Computed properties of CaAl2C2 (P-3m1)

This crystal was built from MgAl2C2 (P-3m1) by replacing Mg by Ca.

VASP relaxed the cell in r2SCAN, with PBE PAW potentials (C, Al, Ca_sv), a 520 eV cutoff, Gaussian smearing of 0.1 eV. That geometry also served for the hybrid HSE06@PBE (GPAW). A copy was also relaxed with PBEsol (Quantum ESPRESSO) and the machine-learned potential SevenNet-l3i5.

Computing times, on virtual CPUs of a shared server
Method | k-points | One run
r2SCAN (VASP) | 13×13×7 | not given
r2SCAN (GPAW) | 13×13×7 | 3 min on 2 CPUs
PBEsol (Quantum ESPRESSO) | 13×13×7 | not given
LAK (VASP) | 13×13×7 | not given
HSE06@PBE (GPAW) | 7×7×4 | 93 s on 2 CPUs
SevenNet-l3i5 | n/a | under 1 s on 1 CPU
One run is the wall time to compute the 5-atom cell from scratch, at fixed geometry with those k-points, plus any analysis of its bands, orbitals and charges, which differs between methods.

The HSE06@PBE k-mesh misses a band edge, which was reached by a step of 0.10 eV along the r2SCAN bands. The formation energy's elemental references include diamond-cubic C.

Property | r2SCAN | HSE06@PBE | PBEsol | SevenNet-l3i5
Band gap (eV) | 1.11 | 1.71 | 0.75 | n/a
Formation energy (eV/atom) | −0.410 | n/a | −0.264 | −0.283
Volume per atom (Å³) | 12.98 | n/a | 12.82 | 13.24
Bulk modulus (GPa) | n/a | n/a | n/a | 119
Harmonic-mean electron mass (m_e) | 0.391 | n/a | 0.375 | n/a
Harmonic-mean hole mass (m_e) | 0.47 | n/a | 0.46 | n/a

In r2SCAN the gap is indirect; the valence edge is mainly C p.

At 0 K, SevenNet-l3i5 finds no imaginary vibration in a supercell of 20 atoms.

Trigonal, P-3m1 (No. 164), with a = 3.461 Å, c = 6.256 Å
C 2d (1/3, 2/3, 0.290)
Ca 1a (0, 0, 0)
Al 2d (2/3, 1/3, 0.366)